Computed properties of Zn2PbGeO6 (R3)

This crystal was built from Zn2SnGeO6 (R3; itself made from ZnSnO3 by substitution) by replacing Sn by Pb.

Structure relaxed by PBEsol in the program VASP. Also run on that structure: r2SCAN (VASP) and PBE (GPAW). Relaxed separately: the machine-learned potential PET-OMAD-S.

Computing times, on virtual CPUs of a shared server
Method | k-points | One run
PBEsol (VASP) | 8×8×8 | not given
PBE (GPAW) | 8×8×8 | 5.1 min on 4 CPUs
r2SCAN (VASP) | 8×8×8 | not given
PET-OMAD-S | n/a | under 1 s on 1 CPU
One run is the wall time to compute the 10-atom cell from scratch, at fixed geometry with those k-points, plus any analysis of its bands, orbitals and charges, which differs between methods.

Spin-orbit coupling is left out of the properties listed below, though the crystal holds Pb.

The crystal is trigonal (R3). Its primitive cell in POSCAR format:
Zn2PbGeO6
1.0
0 3.0245 -4.6175
2.6193 -1.5123 -4.6175
-2.6193 -1.5123 -4.6175
O Zn Ge Pb
6 2 1 1
Direct
0.4088 0.7659 0.1304
0.7659 0.1304 0.4088
0.1304 0.4088 0.7659
0.5843 0.3148 0.879
0.879 0.5843 0.3148
0.3148 0.879 0.5843
0.7185 0.7185 0.7185
0.2093 0.2093 0.2093
0.4998 0.4998 0.4998
0.9921 0.9921 0.9921

Zn has 6 O at 1.99 to 2.29 Å; Ge has 6 O at 1.90 to 1.96 Å; Pb has 6 O at 2.13 to 2.27 Å.

Property | Method and value
Band gap (eV) | PBEsol gives 0.32, r2SCAN gives 0.71, PBE gives 0.40
Formation energy (eV/atom) | PBEsol gives −1.372
Volume per atom (Å³) | PBEsol gives 10.97, PET-OMAD-S gives 10.98
Bulk modulus (GPa) | PET-OMAD-S gives 170
Harmonic-mean electron mass (m_e) | PBEsol gives 0.152

In PBEsol the gap is direct; the valence edge is mainly O p and Zn d.

At 0 K, PET-OMAD-S finds no imaginary vibration in a supercell of 80 atoms.